Relaxed structures: Ca2Cu3Ga

One point defect at a time was put into Ca2Cu3Ga: Ca vacancy; Ga vacancy; Ca-on-Ga antisite. The perfect cell has 36 atoms. Its lattice was held, and the atoms relaxed.

Ca2Cu3Ga (P63/mmc), relaxed in PBEsol:
{"group": "P6_3/mmc", "cell": {"a": 5.31, "c": 8.466}, "sites": [["Ca", "4f", "1/3", "2/3", 0.0588], ["Cu", "6h", 0.1666, 0.3333, 0.75], ["Ga", "2a", 0, 0, 0]]}

Ca2Cu3Ga (P63/mmc), relaxed in r2SCAN+SOC:
{"group": "P6_3/mmc", "cell": {"a": 5.356, "c": 8.537}, "sites": [["Ca", "4f", "1/3", "2/3", 0.5581], ["Cu", "6h", 0.1658, 0.3316, 0.25], ["Ga", "2a", 0, 0, 0]]}

A neutral Ca vacancy in Ca2Cu3Ga (P63/mmc), 36-atom cell, relaxed in r2SCAN:
{"group": "P31m", "cell": {"a": 9.275, "c": 8.541}, "sites": [["Ca", "1a", 0, 0, 0.633], ["Ca", "2b", "1/3", "2/3", 0.5554], ["Ca", "2b", "1/3", "2/3", 0.9509], ["Ca", "3c", 0, 0.6715, 0.4352], ["Ca", "3c", 0, 0.7191, 0.0368], ["Cu", "3c", 0, 0.161, 0.2666], ["Cu", "3c", 0, 0.5198, 0.7488], ["Cu", "6d", 0.1599, 0.3549, 0.7463], ["Cu", "6d", 0.1629, 0.4974, 0.2476], ["Ga", "3c", 0, 0.3351, 0.4969], ["Ga", "3c", 0, 0.3543, 0.9989]]}

A neutral Ca vacancy in Ca2Cu3Ga (P63/mmc), 36-atom cell, relaxed in PBEsol:
{"group": "P31m", "cell": {"a": 9.197, "c": 8.466}, "sites": [["Ca", "1a", 0, 0, 0.6296], ["Ca", "2b", "1/3", "2/3", 0.5563], ["Ca", "2b", "1/3", "2/3", 0.9489], ["Ca", "3c", 0, 0.671, 0.4351], ["Ca", "3c", 0, 0.7147, 0.0396], ["Cu", "3c", 0, 0.1617, 0.2651], ["Cu", "3c", 0, 0.5165, 0.7483], ["Cu", "6d", 0.1624, 0.3518, 0.7464], ["Cu", "6d", 0.1645, 0.4989, 0.2478], ["Ga", "3c", 0, 0.3353, 0.4974], ["Ga", "3c", 0, 0.3519, 0.999]]}

A neutral Ca vacancy in Ca2Cu3Ga (P63/mmc), 36-atom cell, relaxed in r2SCAN+SOC:
{"group": "P31m", "cell": {"a": 9.276, "c": 8.537}, "sites": [["Ca", "1a", 0, 0, 0.6328], ["Ca", "2b", "1/3", "2/3", 0.5553], ["Ca", "2b", "1/3", "2/3", 0.9509], ["Ca", "3c", 0, 0.6714, 0.4351], ["Ca", "3c", 0, 0.719, 0.0369], ["Cu", "3c", 0, 0.161, 0.2666], ["Cu", "3c", 0, 0.5199, 0.7489], ["Cu", "6d", 0.1598, 0.3549, 0.7463], ["Cu", "6d", 0.1629, 0.4973, 0.2476], ["Ga", "3c", 0, 0.335, 0.4969], ["Ga", "3c", 0, 0.3543, 0.9989]]}

A neutral Ga vacancy in Ca2Cu3Ga (P63/mmc), 36-atom cell, relaxed in r2SCAN:
{"group": "P-31m", "cell": {"a": 9.275, "c": 8.541}, "sites": [["Ca", "6k", 0, 0.3307, 0.0592], ["Ca", "6k", 0, 0.336, 0.4414], ["Cu", "6k", 0, 0.1654, 0.7396], ["Cu", "12l", 0.1673, 0.4996, 0.7518], ["Ga", "1b", 0, 0, 0.5], ["Ga", "2c", "1/3", "2/3", 0], ["Ga", "2d", "1/3", "2/3", 0.5]]}

A neutral Ga vacancy in Ca2Cu3Ga (P63/mmc), 36-atom cell, relaxed in PBEsol:
{"group": "P-31m", "cell": {"a": 9.197, "c": 8.466}, "sites": [["Ca", "6k", 0, 0.3305, 0.0597], ["Ca", "6k", 0, 0.3358, 0.441], ["Cu", "6k", 0, 0.166, 0.7404], ["Cu", "12l", 0.1665, 0.499, 0.7517], ["Ga", "1b", 0, 0, 0.5], ["Ga", "2c", "1/3", "2/3", 0], ["Ga", "2d", "1/3", "2/3", 0.5]]}

A neutral Ga vacancy in Ca2Cu3Ga (P63/mmc), 36-atom cell, relaxed in r2SCAN+SOC:
{"group": "P-31m", "cell": {"a": 9.276, "c": 8.537}, "sites": [["Ca", "6k", 0, 0.3307, 0.0592], ["Ca", "6k", 0, 0.336, 0.4415], ["Cu", "6k", 0, 0.1654, 0.7397], ["Cu", "12l", 0.1673, 0.4996, 0.7518], ["Ga", "1b", 0, 0, 0.5], ["Ga", "2c", "1/3", "2/3", 0], ["Ga", "2d", "1/3", "2/3", 0.5]]}

A neutral Ca-on-Ga antisite in Ca2Cu3Ga (P63/mmc), 36-atom cell, relaxed in r2SCAN:
{"group": "P-31m", "cell": {"a": 9.275, "c": 8.541}, "sites": [["Ca", "1a", 0, 0, 0], ["Ca", "6k", 0, 0.3358, 0.4389], ["Ca", "6k", 0, 0.3441, 0.062], ["Cu", "6k", 0, 0.1777, 0.7363], ["Cu", "12l", 0.169, 0.501, 0.75], ["Ga", "1b", 0, 0, 0.5], ["Ga", "2c", "1/3", "2/3", 0], ["Ga", "2d", "1/3", "2/3", 0.5]]}

A neutral Ca-on-Ga antisite in Ca2Cu3Ga (P63/mmc), 36-atom cell, relaxed in PBEsol:
{"group": "P-31m", "cell": {"a": 9.197, "c": 8.466}, "sites": [["Ca", "1a", 0, 0, 0], ["Ca", "6k", 0, 0.3359, 0.4388], ["Ca", "6k", 0, 0.3435, 0.0625], ["Cu", "6k", 0, 0.177, 0.7358], ["Cu", "12l", 0.168, 0.5004, 0.75], ["Ga", "1b", 0, 0, 0.5], ["Ga", "2c", "1/3", "2/3", 0], ["Ga", "2d", "1/3", "2/3", 0.5]]}

A neutral Ca-on-Ga antisite in Ca2Cu3Ga (P63/mmc), 36-atom cell, relaxed in r2SCAN+SOC:
{"group": "P-31m", "cell": {"a": 9.276, "c": 8.537}, "sites": [["Ca", "1a", 0, 0, 0], ["Ca", "6k", 0, 0.3358, 0.4389], ["Ca", "6k", 0, 0.3441, 0.062], ["Cu", "6k", 0, 0.1777, 0.7363], ["Cu", "12l", 0.1691, 0.501, 0.75], ["Ga", "1b", 0, 0, 0.5], ["Ga", "2c", "1/3", "2/3", 0], ["Ga", "2d", "1/3", "2/3", 0.5]]}
